Relaxed structures: Pb4SSe3

Films of Pb4SSe3 with (010) faces were cut to different thicknesses. Each has the bulk's composition, and bare surfaces. Indices refer to the conventional cell of the ordered crystal (C2/m). On the cubic axes of the simpler crystal in which S and Se aren't told apart, (010) is of the type {110}. The in-plane lattice was held at the bulk's, and all atoms relaxed.

Pb4SSe3 (C2/m), relaxed in HSE06 (our DFT code):
{"group": "C2/m", "cell": {"a": 14.357, "b": 4.327, "c": 7.495, "beta": 100.01}, "sites": [["Pb", "4i", 0.1209, 0, 0.3797], ["Pb", "4i", 0.1244, 0.5, 0.8687], ["S", "2d", 0, 0.5, 0.5], ["Se", "2a", 0, 0, 0], ["Se", "4i", 0.2468, 0.5, 0.2496]]}

Pb4SSe3 (C2/m), relaxed in LDA (CP2K):
{"group": "C2/m", "cell": {"a": 13.967, "b": 4.209, "c": 7.295, "beta": 100.05}, "sites": [["Pb", "4i", 0.1209, 0, 0.3801], ["Pb", "4i", 0.1243, 0.5, 0.8683], ["S", "2d", 0, 0.5, 0.5], ["Se", "2a", 0, 0, 0], ["Se", "4i", 0.2465, 0.5, 0.2494]]}

The (010) surface of Pb4SSe3 (C2/m), 4.3 Å film, relaxed in r2SCAN (our DFT code):
16
Lattice="7.5022 0.0041 0 -2.5043 14.1475 0 0 0 15.1416" pbc="T T F"
Pb 3.741 5.273 6.46
Pb 1.254 8.879 6.46
Pb 6.175 1.701 6.655
Se 6.249 7.078 6.65
Pb -1.18 12.452 6.655
Se 1.251 3.474 6.759
Se 3.745 10.678 6.759
S 3.75 0.002 7.081
S 2.498 7.076 8.06
Se 4.997 3.604 8.383
Se -0.001 10.548 8.383
Se 7.501 0.004 8.492
Pb 0.072 5.378 8.487
Pb 4.923 8.774 8.487
Pb 2.506 1.806 8.682
Pb 2.489 12.347 8.682

The (010) surface of Pb4SSe3 (C2/m), 4.3 Å film, relaxed in PBEsol (our DFT code):
16
Lattice="7.4066 0.004 0 -2.4724 13.978 0 0 0 15.1416" pbc="T T F"
Pb 3.699 5.205 6.485
Pb 1.233 8.778 6.485
Se 6.169 6.993 6.589
Pb 6.103 1.679 6.698
Se 1.233 3.423 6.715
Se 3.699 10.559 6.715
Pb -1.171 12.303 6.698
S 3.702 0.002 7.057
S 2.466 6.991 8.085
Se 4.935 3.571 8.427
Pb 0.065 5.314 8.444
Pb 4.867 8.668 8.444
Se -0.003 10.412 8.426
Se 7.405 0.004 8.552
Pb 2.47 1.789 8.657
Pb 2.462 12.194 8.657

The (010) surface of Pb4SSe3 (C2/m), 4.3 Å film, relaxed in HSE06 (our DFT code):
16
Lattice="7.5038 -0.0045 0 -2.5209 14.1549 0 0 0 15.1416" pbc="T T F"
Pb 3.736 5.272 6.479
Pb 1.245 8.88 6.479
Se 6.242 7.073 6.641
Pb 6.176 1.695 6.673
Pb -1.196 12.456 6.673
Se 1.247 3.475 6.75
Se 3.734 10.676 6.75
S 3.751 -0.002 7.075
S 2.49 7.076 8.067
Se 4.994 3.599 8.391
Se -0.014 10.552 8.391
Se 7.503 -0.004 8.501
Pb 0.065 5.378 8.468
Pb 4.916 8.773 8.468
Pb 2.505 1.802 8.662
Pb 2.475 12.349 8.662

The (010) surface of Pb4SSe3 (C2/m), 4.3 Å film, relaxed in LDA (CP2K):
16
Lattice="7.2936 0.0027 0 -2.4371 13.7552 0 0 0 15.1416" pbc="T T F"
Pb 3.643 5.118 6.481
Pb 1.211 8.64 6.481
Se 6.074 6.881 6.642
Pb 6.008 1.653 6.677
Se 1.214 3.375 6.75
Se 3.64 10.383 6.75
Pb -1.154 12.105 6.677
S 3.646 0.002 7.081
S 2.427 6.879 8.061
Se 4.859 3.506 8.392
Se -0.005 10.253 8.392
Se 7.292 0.003 8.5
Pb 0.065 5.228 8.464
Pb 4.789 8.531 8.464
Pb 2.429 1.763 8.66
Pb 2.425 11.996 8.66

The (010) surface of Pb4SSe3 (C2/m), 6.4 Å film, relaxed in r2SCAN (our DFT code):
24
Lattice="7.5022 0.0041 0 -2.5043 14.1475 0 0 0 17.2814" pbc="T T F"
Se 1.114 3.413 6.444
Se 6.095 7.048 6.527
Pb 6.427 1.92 6.579
Pb 3.907 5.519 6.634
Pb 1.511 8.922 6.611
Se 3.643 10.541 6.557
Pb -0.979 12.566 6.559
S 1.109 14.005 6.677
Se 7.501 0.005 8.641
Pb 2.519 1.755 8.623
Pb 0.031 5.315 8.601
S 2.497 7.076 8.641
Se -0.014 10.562 8.612
Se 5.009 3.59 8.67
Pb 4.964 8.838 8.681
Pb 2.476 12.398 8.658
S 3.886 0.148 10.604
Pb 1.088 8.633 10.648
Pb 5.974 1.586 10.722
Se 1.352 3.611 10.724
Pb 3.484 5.23 10.671
Pb -1.432 12.232 10.702
Se -1.1 7.105 10.754
Se 3.881 10.739 10.837

The (010) surface of Pb4SSe3 (C2/m), 6.4 Å film, relaxed in PBEsol (our DFT code):
24
Lattice="7.4066 0.004 0 -2.4724 13.978 0 0 0 17.2814" pbc="T T F"
Se 1.14 3.41 6.509
Pb 6.326 1.88 6.6
Pb 3.809 5.43 6.635
Se 6.058 6.957 6.554
Pb 1.442 8.776 6.62
Se 3.609 10.418 6.567
Pb -0.996 12.396 6.577
S 1.108 13.875 6.7
Se 7.405 0.004 8.641
Pb 2.487 1.735 8.641
Pb 0.03 5.254 8.621
S 2.466 6.991 8.641
Se -0.009 10.442 8.626
Pb 2.444 12.248 8.641
Se 4.94 3.54 8.655
Pb 4.901 8.729 8.661
S 3.823 0.108 10.582
Pb 1.122 8.553 10.646
Pb 5.927 1.587 10.704
Se 1.323 3.565 10.715
Pb 3.489 5.207 10.662
Se -1.127 7.026 10.728
Pb -1.395 12.103 10.681
Se 3.791 10.572 10.772

The (010) surface of Pb4SSe3 (C2/m), 6.4 Å film, relaxed in HSE06 (our DFT code):
24
Lattice="7.5038 -0.0045 0 -2.5209 14.1549 0 0 0 17.2814" pbc="T T F"
Se 1.109 3.412 6.438
Se 6.084 7.05 6.528
Pb 6.44 1.916 6.58
Pb 3.909 5.525 6.637
Pb 1.503 8.933 6.627
Se 3.629 10.538 6.565
Pb -0.989 12.568 6.573
S 1.088 13.997 6.68
Se 7.502 -0.004 8.641
Pb 2.518 1.75 8.62
Pb 0.025 5.316 8.599
S 2.49 7.076 8.641
Se -0.026 10.564 8.623
Se 5.006 3.587 8.658
Pb 4.955 8.835 8.683
Pb 2.462 12.401 8.662
S 3.892 0.154 10.601
Pb 1.071 8.626 10.644
Pb 5.969 1.584 10.708
Se 1.351 3.613 10.716
Pb 3.477 5.218 10.654
Pb -1.46 12.235 10.702
Se -1.104 7.102 10.753
Se 3.871 10.739 10.844

The (010) surface of Pb4SSe3 (C2/m), 6.4 Å film, relaxed in LDA (CP2K):
24
Lattice="7.2936 0.0027 0 -2.4371 13.7552 0 0 0 17.2814" pbc="T T F"
Se 1.107 3.346 6.535
Pb 6.228 1.84 6.615
Pb 3.76 5.363 6.648
Se 5.958 6.857 6.589
Pb 1.436 8.655 6.647
Se 3.563 10.253 6.616
Pb -0.966 12.198 6.605
S 1.094 13.643 6.735
Se 7.292 0.003 8.641
Pb 2.439 1.717 8.628
Se 4.859 3.487 8.64
Pb 0.025 5.171 8.608
S 2.427 6.879 8.641
Se -0.005 10.271 8.642
Pb 4.829 8.588 8.673
Pb 2.415 12.042 8.654
S 3.76 0.115 10.547
Pb 3.418 5.104 10.634
Pb 1.093 8.395 10.633
Pb 5.819 1.561 10.677
Se 1.29 3.506 10.665
Se -1.105 6.902 10.692
Se 3.747 10.412 10.746
Pb -1.374 11.919 10.667

The (010) surface of Pb4SSe3 (C2/m), 8.6 Å film, relaxed in r2SCAN (our DFT code):
32
Lattice="7.5022 0.0041 0 -2.5043 14.1475 0 0 0 19.4213" pbc="T T F"
Pb 3.716 5.327 6.438
Pb 1.271 8.821 6.438
Pb 6.172 1.709 6.477
Se 1.261 3.474 6.546
Se -1.252 7.075 6.508
Se 3.738 10.682 6.545
Pb -1.188 12.436 6.477
S 3.752 0.004 6.753
S 2.498 7.077 8.152
Se -0.001 0.001 8.335
Se 5.015 3.569 8.292
Se -0.018 10.586 8.293
Pb 0.053 5.326 8.365
Pb 4.94 8.826 8.365
Pb 2.513 1.762 8.462
Pb 2.481 12.391 8.461
Pb 3.734 5.317 10.96
Pb 1.261 8.836 10.96
Pb 6.193 1.753 11.056
Se 1.232 3.51 11.129
Se 6.247 7.078 11.086
Se 3.761 10.641 11.129
Pb -1.198 12.401 11.057
S 3.748 0.002 11.269
S 2.495 7.075 12.669
Se 7.498 0.004 12.914
Se 4.986 3.605 12.875
Pb 0.074 5.37 12.944
Pb 4.93 8.79 12.944
Se 0.004 10.545 12.876
Pb 2.53 1.752 12.984
Pb 2.471 12.405 12.983

The (010) surface of Pb4SSe3 (C2/m), 8.6 Å film, relaxed in PBEsol (our DFT code):
32
Lattice="7.4066 0.004 0 -2.4724 13.978 0 0 0 19.4213" pbc="T T F"
Se 6.168 6.993 6.524
Pb 6.113 1.697 6.581
Se 1.243 3.427 6.56
Pb 3.67 5.273 6.576
Pb 1.26 8.71 6.575
Se 3.687 10.556 6.56
Pb -1.183 12.285 6.581
S 3.701 0.002 6.749
S 2.465 6.991 8.325
Se 4.956 3.519 8.423
Pb 0.051 5.257 8.403
Pb 4.879 8.726 8.403
Se -0.026 10.463 8.423
Se 7.404 0.004 8.464
Pb 2.489 1.729 8.487
Pb 2.441 12.254 8.487
Pb 3.678 5.265 10.934
Pb 1.253 8.719 10.934
Pb 6.116 1.737 11.018
Se 1.211 3.475 10.998
Se 6.169 6.994 10.957
Se 3.72 10.509 10.998
Pb -1.185 12.246 11.018
S 3.702 0.003 11.097
S 2.466 6.992 12.672
Pb 2.497 1.721 12.846
Pb 0.054 5.297 12.84
Pb 4.878 8.687 12.84
Pb 2.435 12.262 12.846
Se 7.405 0.005 12.897
Se 4.924 3.567 12.861
Se 0.007 10.417 12.861

The (010) surface of Pb4SSe3 (C2/m), 8.6 Å film, relaxed in HSE06 (our DFT code):
32
Lattice="7.5038 -0.0045 0 -2.5209 14.1549 0 0 0 19.4213" pbc="T T F"
Pb 3.642 5.281 6.435
Pb 1.186 8.773 6.443
Pb 6.066 1.627 6.473
Se -1.2 7.107 6.517
Se 3.778 10.716 6.545
Pb -1.316 12.353 6.474
Se 1.319 3.53 6.557
S 3.824 0.057 6.767
S 2.531 7.113 8.141
Se 0.046 0.024 8.32
Se 5.054 3.595 8.275
Se 0.011 10.618 8.296
Pb 0.042 5.319 8.376
Pb 4.928 8.807 8.361
Pb 2.507 1.775 8.459
Pb 2.471 12.395 8.46
Pb 6.198 1.755 11.045
Pb 3.733 5.299 10.963
Pb 1.247 8.834 10.961
Se 1.185 3.479 11.147
Se 6.194 7.05 11.101
Se 3.708 10.611 11.125
Pb -1.21 12.422 11.06
S 1.187 14.116 11.28
S 2.415 7.017 12.654
Se 4.921 3.544 12.864
Pb 0.174 5.447 12.948
Pb 5.035 8.876 12.947
Se -0.059 10.513 12.876
Se 4.918 14.122 12.905
Pb 2.597 1.793 12.986
Pb 2.533 12.456 12.978

The (010) surface of Pb4SSe3 (C2/m), 8.6 Å film, relaxed in LDA (CP2K):
32
Lattice="7.2936 0.0027 0 -2.4371 13.7552 0 0 0 19.4213" pbc="T T F"
Pb 6.03 1.673 6.633
Se 1.229 3.372 6.615
Pb 3.615 5.19 6.636
Se 6.073 6.881 6.58
Pb 1.238 8.569 6.638
Se 3.624 10.386 6.617
Pb -1.176 12.086 6.634
S 3.645 0.001 6.801
Se 4.882 3.459 8.45
Pb 0.047 5.168 8.423
S 2.427 6.879 8.369
Pb 4.806 8.59 8.425
Se 7.292 0.004 8.491
Pb 2.454 1.696 8.511
Se -0.029 10.3 8.453
Pb 2.4 12.063 8.512
Pb 3.618 5.185 10.91
Se 6.073 6.88 10.93
Pb 1.235 8.574 10.909
Pb 6.024 1.713 10.998
Se 1.19 3.423 10.971
Se 3.663 10.336 10.969
Pb -1.171 12.047 10.996
S 3.645 0.003 11.052
S 2.427 6.88 12.62
Se 7.292 0.003 12.841
Pb 2.456 1.691 12.785
Se 4.842 3.51 12.806
Pb 0.041 5.208 12.789
Pb 4.81 8.551 12.787
Se 0.01 10.25 12.804
Pb 2.396 12.067 12.783

The (010) surface of Pb4SSe3 (C2/m), 10.7 Å film, relaxed in r2SCAN (our DFT code):
40
Lattice="7.5022 0.0041 0 -2.5043 14.1475 0 0 0 21.5611" pbc="T T F"
Se 1.202 3.449 6.492
Se 6.166 7.043 6.471
Se 3.662 10.604 6.506
Pb 6.452 1.934 6.567
Pb 3.901 5.524 6.618
Pb 1.502 8.934 6.617
Pb -0.944 12.569 6.556
S 1.165 14.077 6.683
Se 0.029 0.013 8.521
Se 5.029 3.602 8.548
Pb 0.079 5.362 8.483
S 2.537 7.11 8.545
Pb 5.013 8.882 8.501
Se 0.025 10.599 8.546
Pb 2.526 12.429 8.549
Pb 2.567 1.767 8.551
S 3.749 0.003 10.781
Pb 6.19 1.751 10.78
Se 1.212 3.537 10.761
Pb 3.711 5.368 10.778
Se 6.248 7.078 10.781
Pb 1.282 8.785 10.783
Se 3.781 10.616 10.8
Pb -1.197 12.402 10.781
Pb 2.467 1.723 13.012
Se 4.968 3.554 13.015
S 2.457 7.043 13.016
Se -0.036 10.551 13.013
Pb 2.426 12.386 13.01
Se 4.964 14.139 13.041
Pb -0.02 5.271 13.06
Pb 4.914 8.79 13.078
S 3.829 0.076 14.878
Pb 3.492 5.219 14.944
Pb 1.092 8.628 14.943
Pb 5.937 1.584 15.005
Pb -1.458 12.219 14.994
Se 1.331 3.549 15.055
Se -1.173 7.11 15.09
Se 3.791 10.704 15.07

The (010) surface of Pb4SSe3 (C2/m), 10.7 Å film, relaxed in PBEsol (our DFT code):
40
Lattice="7.4066 0.004 0 -2.4724 13.978 0 0 0 21.5611" pbc="T T F"
Se 1.217 3.429 6.531
Se 6.125 6.982 6.508
Se 3.651 10.502 6.544
Pb 6.349 1.899 6.626
Pb -0.957 12.401 6.613
Pb 3.832 5.449 6.671
Pb 1.466 8.81 6.667
S 1.175 13.928 6.711
Pb 0.084 5.305 8.514
Pb 4.949 8.774 8.53
Se 0.036 0.021 8.566
Pb 2.545 1.747 8.578
Se 4.972 3.571 8.588
S 2.509 7.028 8.584
Se 0.032 10.47 8.584
Pb 2.494 12.284 8.577
S 3.701 0.003 10.781
Pb 6.113 1.728 10.78
Se 1.194 3.487 10.763
Pb 3.658 5.304 10.78
Se 6.168 6.994 10.781
Pb 1.272 8.679 10.781
Se 3.736 10.496 10.798
Pb -1.183 12.255 10.781
Pb 2.436 1.699 12.984
Se 4.898 3.513 12.977
Pb -0.019 5.209 13.031
S 2.421 6.956 12.977
Pb 4.846 8.678 13.047
Se -0.042 10.412 12.973
Pb 2.385 12.236 12.983
Se 4.894 13.963 12.995
S 3.755 0.055 14.85
Pb 5.887 1.582 14.948
Pb 3.463 5.173 14.894
Pb 1.098 8.534 14.89
Pb -1.419 12.084 14.935
Se 1.279 3.481 15.018
Se 3.713 10.554 15.03
Se -1.196 7.001 15.053

The (010) surface of Pb4SSe3 (C2/m), 10.7 Å film, relaxed in HSE06 (our DFT code):
40
Lattice="7.5038 -0.0045 0 -2.5209 14.1549 0 0 0 21.5611" pbc="T T F"
Se 1.195 3.449 6.499
Se 6.154 7.036 6.481
Se 3.644 10.596 6.513
Pb 6.459 1.931 6.58
Pb 3.9 5.522 6.634
Pb 1.491 8.936 6.633
Pb -0.957 12.575 6.569
S 1.14 14.073 6.689
Se 0.028 0.013 8.525
Pb 0.066 5.36 8.49
S 2.528 7.108 8.548
Pb 4.998 8.875 8.506
Pb 2.507 12.425 8.549
Pb 2.56 1.759 8.553
Se 5.026 3.594 8.554
Se 0.011 10.602 8.552
S 3.75 -0.002 10.781
Pb 6.186 1.742 10.78
Se 1.212 3.535 10.76
Pb 3.706 5.363 10.779
Se 6.241 7.074 10.781
Pb 1.272 8.789 10.782
Se 3.767 10.617 10.801
Pb -1.208 12.41 10.781
Pb 2.471 1.726 13.012
Se 4.968 3.55 13.009
S 2.45 7.043 13.013
Se -0.048 10.558 13.007
Pb 2.418 12.393 13.008
Se 4.951 14.139 13.036
Pb -0.019 5.277 13.055
Pb 4.913 8.792 13.071
S 3.839 0.079 14.872
Pb 3.488 5.216 14.928
Pb 1.078 8.63 14.927
Pb 5.936 1.576 14.992
Se 1.334 3.556 15.048
Pb -1.481 12.221 14.981
Se -1.175 7.116 15.081
Se 3.783 10.702 15.062

The (010) surface of Pb4SSe3 (C2/m), 10.7 Å film, relaxed in LDA (CP2K):
40
Lattice="7.2936 0.0027 0 -2.4371 13.7552 0 0 0 21.5611" pbc="T T F"
Se 1.198 3.375 6.605
Se 6.033 6.875 6.584
Se 3.603 10.339 6.622
Pb 6.264 1.874 6.685
Pb 3.791 5.376 6.727
Pb 1.467 8.687 6.723
Pb -0.921 12.22 6.673
S 1.166 13.712 6.784
Se 0.036 0.019 8.602
Pb 2.504 1.729 8.619
Se 4.894 3.513 8.621
Pb 0.085 5.223 8.553
S 2.471 6.917 8.619
Pb 4.881 8.636 8.573
Se 0.034 10.304 8.617
Pb 2.461 12.088 8.623
S 3.645 0.002 10.781
Pb 6.022 1.703 10.778
Se 1.175 3.432 10.762
Pb 3.603 5.221 10.782
Se 6.073 6.881 10.781
Pb 1.25 8.538 10.779
Se 3.678 10.327 10.8
Pb -1.17 12.056 10.783
Pb 2.391 1.671 12.938
Se 4.818 3.455 12.944
S 2.381 6.842 12.942
Se -0.042 10.246 12.94
Pb 2.348 12.03 12.942
Pb -0.029 5.124 12.988
Pb 4.767 8.536 13.008
Se 4.816 13.74 12.959
S 3.687 0.047 14.777
Pb 3.385 5.073 14.838
Pb 1.062 8.384 14.835
Pb 5.773 1.539 14.889
Se 1.249 3.42 14.939
Pb -1.412 11.886 14.876
Se -1.181 6.884 14.977
Se 3.654 10.384 14.957
